Relaxed structures: Li2Al2SeS3

The Al and Li atoms of Li2Al2SeS3 were arranged in different patterns on the sites that they share. All patterns used one cell of 16 atoms with 8 of these sites, and the atoms and the lattice relaxed.

Li2Al2SeS3 (P1), relaxed in HSE06 (VASP):
16
Lattice="-2.7987 2.8038 -5.1415 2.8727 -2.806 -5.1831 -5.6748 -5.6132 0.0392" pbc="T T T"
Al -2.797 -2.85 -10.281
Li -5.549 -5.566 -10.222
Li -0.001 -2.749 -7.81
Al -2.745 -0.042 -7.746
Se -4.211 -4.323 -6.425
S -1.373 -1.273 -6.441
Li -2.748 -2.758 -5.079
Al 0.003 -0.042 -5.138
S -1.213 -4.233 -3.864
S 1.271 -1.427 -3.879
S -6.886 -4.235 -3.824
S -4.402 -1.429 -3.839
Li -2.876 -5.555 -2.628
Al -5.62 -2.848 -2.565
S -4.247 -4.079 -1.259
Se -1.411 -1.516 -1.282

Li2Al2SeS3 (started in P1), relaxed in PBEsol (GPAW) (doubtful: it relaxed to a cell whose proportions differ from the given one's by over 8%):
{"group": "C2", "cell": {"a": 11.66, "b": 5.622, "c": 5.693, "beta": 118.42}, "sites": [["Al", "4c", 0.1269, 0.6177, 0.8824], ["Li", "4c", 0.1325, 0.1351, 0.3712], ["S", "2a", 0, 0.3963, 0], ["S", "4c", 0.2499, 0.37, 0.7796], ["Se", "2b", 0, 0.858, 0.5]]}

Li2Al2SeS3 (P1), relaxed in r2SCAN (VASP):
16
Lattice="-2.8018 2.8055 -5.1366 2.8733 -2.8071 -5.1765 -5.6749 -5.6124 0.038" pbc="T T T"
Al -2.8 -2.849 -10.271
Li -5.544 -5.565 -10.211
Li -0.005 -2.747 -7.797
Al -2.75 -0.041 -7.74
Se -4.213 -4.32 -6.419
S -1.376 -1.272 -6.435
Li -2.743 -2.758 -5.074
Al 0.002 -0.042 -5.133
S -1.215 -4.235 -3.859
S 1.272 -1.429 -3.877
S -6.89 -4.235 -3.82
S -4.403 -1.429 -3.838
Li -2.878 -5.552 -2.622
Al -5.624 -2.846 -2.564
S -4.249 -4.078 -1.259
Se -1.411 -1.513 -1.281

Li2Al2SeS3 (Fmm2), P1 order with 67% unlike pairs, relaxed in HSE06 (VASP):
{"group": "Fmm2", "cell": {"a": 7.419, "b": 7.514, "c": 11.621}, "sites": [["Al", "8c", 0, 0.2444, 0.7472], ["Li", "8d", 0.2373, 0, 0.0036], ["S", "4a", 0, 0, 0.8612], ["S", "8b", 0.25, 0.25, 0.1335], ["Se", "4a", 0, 0, 0.37]]}

Li2Al2SeS3 (Fmm2), P1 order with 67% unlike pairs, relaxed in PBEsol (GPAW) (doubtful: it relaxed to a cell whose proportions differ from the given one's by over 8%):
{"group": "Fmm2", "cell": {"a": 7.409, "b": 7.506, "c": 11.653}, "sites": [["Al", "8c", 0, 0.2448, 0.2528], ["Li", "8d", 0.2362, 0, 0.9963], ["S", "4a", 0, 0, 0.1384], ["S", "8b", 0.25, 0.25, 0.3673], ["Se", "4a", 0, 0, 0.629]]}

Li2Al2SeS3 (Fmm2), P1 order with 67% unlike pairs, relaxed in r2SCAN (VASP):
{"group": "Fmm2", "cell": {"a": 7.427, "b": 7.521, "c": 11.594}, "sites": [["Al", "8c", 0, 0.2444, 0.2528], ["Li", "8d", 0.2377, 0, 0.9963], ["S", "4a", 0, 0, 0.1388], ["S", "8b", 0.25, 0.25, 0.3665], ["Se", "4a", 0, 0, 0.63]]}

Li2Al2SeS3 (P1), P1 order with 58% unlike pairs, relaxed in PBEsol (GPAW) (doubtful: it relaxed to a cell whose proportions differ from the given one's by over 8%):
16
Lattice="-2.7344 2.748 -5.48 2.7188 -2.7104 -5.4537 -5.4449 -5.4503 0.0155" pbc="T T T"
Li -5.374 -5.316 -10.887
Li -2.838 -2.76 -10.874
S -1.346 -1.26 -6.957
Se -4.162 -4.099 -6.856
Al 0 -0.062 -5.473
Li -2.696 -2.677 -5.359
S 1.264 -1.342 -4.152
S -1.274 -4.006 -4.101
S -1.324 1.281 -4.07
S -4.151 -1.34 -3.936
Li -2.78 -5.279 -2.857
Al -0.066 -2.682 -2.9
Al -2.727 -0.071 -2.717
Al -5.329 -2.803 -2.581
S -4.097 -4.093 -1.374
Se -1.323 -1.38 -1.333

Li2Al2SeS3 (P1), P1 order with 58% unlike pairs, relaxed in r2SCAN (VASP):
16
Lattice="-2.7271 2.752 -5.4746 2.7241 -2.7112 -5.453 -5.4448 -5.4569 0.0233" pbc="T T T"
S -1.33 -1.266 -6.947
Se -4.152 -4.128 -6.836
Al 0.006 -0.068 -5.461
Li -2.638 -8.049 -5.409
Li -0.099 -5.484 -5.404
Li -2.698 -2.691 -5.35
S -1.27 -4.008 -4.084
S 1.258 -1.348 -4.142
S -1.321 1.276 -4.071
S -4.15 -1.341 -3.928
Al -0.058 -2.694 -2.893
Li -2.764 -5.285 -2.832
Al -2.728 -0.072 -2.721
Al -5.325 -2.804 -2.581
S -4.097 -4.081 -1.373
Se -1.315 -1.374 -1.35

Li2Al2SeS3 (Amm2), P1 order with 50% unlike pairs, relaxed in PBEsol (GPAW) (doubtful: it relaxed to a cell whose proportions differ from the given one's by over 8%):
{"group": "Amm2", "cell": {"a": 7.842, "b": 7.744, "c": 10.805}, "sites": [["Al", "4c", 0.2349, 0, 0.522], ["Al", "4e", 0.5, 0.2267, 0.739], ["Li", "4c", 0.2468, 0, 0.9868], ["Li", "4d", 0, 0.2449, 0.2527], ["S", "2a", 0, 0, 0.4011], ["S", "2b", 0.5, 0, 0.8667], ["S", "8f", 0.2646, 0.2487, 0.1227], ["Se", "2a", 0, 0, 0.8677], ["Se", "2b", 0.5, 0, 0.373]]}

Li2Al2SeS3 (Amm2), P1 order with 50% unlike pairs, relaxed in r2SCAN (VASP):
{"group": "Amm2", "cell": {"a": 7.828, "b": 7.728, "c": 10.873}, "sites": [["Al", "4c", 0.2648, 0, 0.5202], ["Al", "4d", 0, 0.226, 0.7386], ["Li", "4c", 0.2524, 0, 0.9882], ["Li", "4e", 0.5, 0.2478, 0.253], ["S", "2a", 0, 0, 0.8653], ["S", "2b", 0.5, 0, 0.4012], ["S", "8f", 0.2346, 0.2486, 0.6228], ["Se", "2a", 0, 0, 0.3715], ["Se", "2b", 0.5, 0, 0.8711]]}
